Computed properties of Fe2TeSe3 (Pm)

This crystal was built from FeTe2 (Pnnm) by replacing 75% of the Te by Se in an ordered pattern.

How was it computed?
We optimised the atoms and lattice with plane-wave r2SCAN in our DFT code, keeping the symmetry. We then ran the hybrid HSEsol (VASP) on the result. For comparison we relaxed it with PBEsol (our DFT code).

Computing times, on virtual CPUs of a shared Intel Xeon (Granite Rapids) server
Method | k-points | One run
r2SCAN (our DFT code) | 7×6×9 | 3.7 min on 2 CPUs
r2SCAN (VASP) | 7×6×9 | not given
PBEsol (our DFT code) | 7×6×9 | 1.7 min on 2 CPUs
rSCAN (VASP) | 7×6×9 | not given
HSEsol (VASP) | 4×3×5 | not given
One run is the wall time to compute the 6-atom cell from scratch, at fixed geometry with those k-points, plus any analysis of its bands, orbitals and charges, which differs between methods.

The properties listed below are for a state with no moment on Fe. Spin-orbit coupling is left out of the properties listed below, though the crystal holds Te.

Where are the atoms?
The crystal is monoclinic (Pm). Its primitive cell in JSON:
{"lattice_angstrom": [[4.9113, 0.0627, 0.0], [0.0742, 5.8893, 0.0], [0.0, 0.0, 3.6667]], "species": ["Fe", "Fe", "Se", "Se", "Se", "Te"], "fractional": [[0.0051, 0.0064, 0.0], [0.4917, 0.4945, 0.5], [0.2192, 0.3633, 0.0], [0.2832, 0.8698, 0.5], [0.7176, 0.1342, 0.5], [0.7831, 0.6317, 0.0]]}

What does the calculation predict?
Band gap (eV): r2SCAN gives 0.49, HSEsol gives 1.22, PBEsol gives 0.08
Formation energy (eV/atom): r2SCAN gives −0.210, PBEsol gives −0.384
Volume per atom (Å³): r2SCAN gives 17.67, PBEsol gives 17.03
Harmonic-mean electron mass (m_e): r2SCAN gives 1.884

In r2SCAN the gap is indirect; the valence edge is mainly Fe d and Se p; the conduction edge is mainly Fe d.

What is known of its stability?
At 0 K, the machine-learned potential PET-OMat-S finds no imaginary vibration in a supercell of 48 atoms. Its r2SCAN energy of mixing from FeTe2 and FeSe2 in the Pnnm structure is +32 meV/atom.